Relaxed structures: SrRh2O6

One point defect at a time was put into SrRh2O6: O vacancy; O interstitial; Sr interstitial. The perfect cell has 27 atoms. Its lattice was held, and the atoms relaxed.

SrRh2O6 (P-31m), spin-polarized, relaxed in r2SCAN+D3(BJ)-ATM:
{"group": "P-31m", "cell": {"a": 5.178, "c": 5.31}, "sites": [["O", "6k", 0, 0.372, 0.301], ["Rh", "2d", "1/3", "2/3", 0.5], ["Sr", "1a", 0, 0, 0]]}

A neutral O vacancy in SrRh2O6 (P-31m), 27-atom cell, spin-polarized, relaxed in PBEsol (doubtful):
26
Lattice="5.1988 0 5.1502 -2.5994 4.5023 5.1502 -2.5994 -4.5023 5.1502" pbc="T T T"
O -1.568 -2.829 3.597
O -1.568 2.829 3.597
O 3.131 0 3.755
Sr 5.142 0 5.099
Sr -0.099 0 5.183
O -1.008 -1.962 6.592
O -3.092 0 6.587
O -1.008 1.962 6.592
O 1.606 -2.857 6.705
O 1.606 2.857 6.705
O 1.863 0 6.784
Rh -2.58 -1.532 7.66
Rh 2.585 -1.522 7.748
Rh -2.58 1.532 7.66
Rh 2.585 1.522 7.748
Rh 0.023 -3.052 7.784
Rh 0.023 3.052 7.784
O -1.84 0 8.639
O -1.666 -2.857 8.727
O -1.666 2.857 8.727
O 3.132 0 8.825
O 1.078 -1.886 8.904
O 1.078 1.886 8.904
Sr 0.079 0 10.273
O 1.57 -2.809 11.807
O 1.57 2.809 11.807

A neutral O vacancy in SrRh2O6 (P-31m), 27-atom cell, spin-polarized, relaxed in r2SCAN+D3(BJ)-ATM:
26
Lattice="5.1775 0 5.3103 -2.5888 4.4839 5.3103 -2.5888 -4.4839 5.3103" pbc="T T T"
O -1.589 -2.902 3.667
O -1.589 2.902 3.667
O 3.116 0 3.849
Sr 5.055 0 5.246
Sr -0.042 0 5.363
O -0.956 -1.85 6.822
O -3.137 0 6.798
O -0.956 1.85 6.822
O 1.614 -2.906 6.969
O 1.83 0 7.023
O 1.614 2.906 6.969
Rh -2.576 -1.507 7.913
Rh -2.576 1.507 7.913
Rh 0.002 -3.006 8.024
Rh 2.595 -1.512 7.992
Rh 2.595 1.512 7.992
Rh 0.002 3.006 8.024
O -1.809 0 8.9
O -1.694 -2.865 8.973
O 3.25 0 9.038
O -1.694 2.865 8.973
O 1.025 -1.82 9.144
O 1.025 1.82 9.144
Sr 0.073 0 10.616
O 1.593 -2.829 12.193
O 1.593 2.829 12.193

A neutral O interstitial in SrRh2O6 (P-31m), 27-atom cell, spin-polarized, relaxed in PBEsol (doubtful):
28
Lattice="5.1988 0 5.1502 -2.5994 4.5023 5.1502 -2.5994 -4.5023 5.1502" pbc="T T T"
O -1.546 -2.677 3.611
O 1.459 1.179 4.049
O 0.292 1.853 4.049
Sr -2.531 -4.385 5.191
Sr -0.192 -0.333 5.292
O 1.59 2.753 6.503
O 1.589 -2.659 6.583
O -3.097 0.047 6.583
O 1.981 0.008 6.613
O -0.984 1.72 6.613
O -1.066 -1.847 6.886
Rh 2.558 1.534 7.639
Rh 0.049 2.982 7.639
Rh 2.632 -1.445 7.682
Rh -2.567 1.557 7.682
Rh 0.118 -3.057 7.783
Rh -2.706 -1.426 7.783
O 3.343 2.993 8.625
O 0.921 4.392 8.625
O 3.242 0.072 8.711
O 0.93 1.61 8.669
O -1.558 2.843 8.711
O 1.087 -1.731 8.801
O -2.042 0.076 8.801
Sr 0.034 0.06 10.326
O 1.613 2.794 11.749
O 1.598 -2.71 11.797
O -3.146 0.029 11.797

A neutral O interstitial in SrRh2O6 (P-31m), 27-atom cell, spin-polarized, relaxed in r2SCAN+D3(BJ)-ATM:
28
Lattice="5.1775 0 5.3103 -2.5888 4.4839 5.3103 -2.5888 -4.4839 5.3103" pbc="T T T"
O -1.551 -2.686 3.733
O 1.457 1.171 4.153
O 0.286 1.848 4.153
Sr -2.515 -4.357 5.325
Sr -0.184 -0.32 5.409
O 1.582 2.741 6.741
O 1.666 -2.721 6.822
O -3.189 0.083 6.822
O 1.914 0.004 6.86
O -0.953 1.66 6.86
O -1.031 -1.785 7.097
Rh 2.629 -1.446 7.915
Rh 2.553 1.519 7.882
Rh -2.567 1.554 7.915
Rh 0.039 2.97 7.882
Rh 0.13 -3.04 8.009
Rh -2.698 -1.407 8.009
O 0.924 1.6 8.927
O 3.318 2.991 8.87
O 0.932 4.369 8.87
O 1.037 -1.685 9.037
O -1.977 0.056 9.037
O 3.251 0.066 8.977
O -1.568 2.849 8.977
Sr 0.011 0.018 10.602
O 1.604 -2.752 12.203
O -3.185 0.013 12.203
O 1.672 2.896 12.176

A neutral Sr interstitial in SrRh2O6 (P-31m), 27-atom cell, spin-polarized, relaxed in r2SCAN:
{"group": "R32", "cell": {"a": 8.979, "c": 16.012}, "sites": [["O", "18f", 0.0639, 0.8589, 0.2418], ["O", "18f", 0.0887, 0.8738, 0.5646], ["O", "18f", 0.103, 0.8924, 0.8935], ["Rh", "3b", 0, 0, 0.5], ["Rh", "6c", 0, 0, 0.1779], ["Rh", "9e", 0, 0.6619, 0.5], ["Sr", "3a", 0, 0, 0], ["Sr", "9d", 0, 0.3664, 0]]}

A neutral Sr interstitial in SrRh2O6 (P-31m), 27-atom cell, spin-polarized, relaxed in PBEsol (doubtful):
{"group": "R32", "cell": {"a": 9.005, "c": 15.451}, "sites": [["O", "18f", 0.05, 0.8491, 0.2465], ["O", "18f", 0.0815, 0.8706, 0.5665], ["O", "18f", 0.1025, 0.2094, 0.8918], ["Rh", "3b", 0, 0, 0.5], ["Rh", "6c", 0, 0, 0.1812], ["Rh", "9e", 0, 0.6618, 0.5], ["Sr", "3a", 0, 0, 0], ["Sr", "9d", 0, 0.3677, 0]]}

A neutral Sr interstitial in SrRh2O6 (P-31m), 27-atom cell, spin-polarized, relaxed in r2SCAN+D3(BJ)-ATM:
{"group": "R32", "cell": {"a": 8.968, "c": 15.931}, "sites": [["O", "18f", 0.0624, 0.8577, 0.2429], ["O", "18f", 0.0891, 0.8737, 0.5646], ["O", "18f", 0.1041, 0.8937, 0.8932], ["Rh", "3b", 0, 0, 0.5], ["Rh", "6c", 0, 0, 0.1787], ["Rh", "9e", 0, 0.6614, 0.5], ["Sr", "3a", 0, 0, 0], ["Sr", "9d", 0, 0.3657, 0]]}
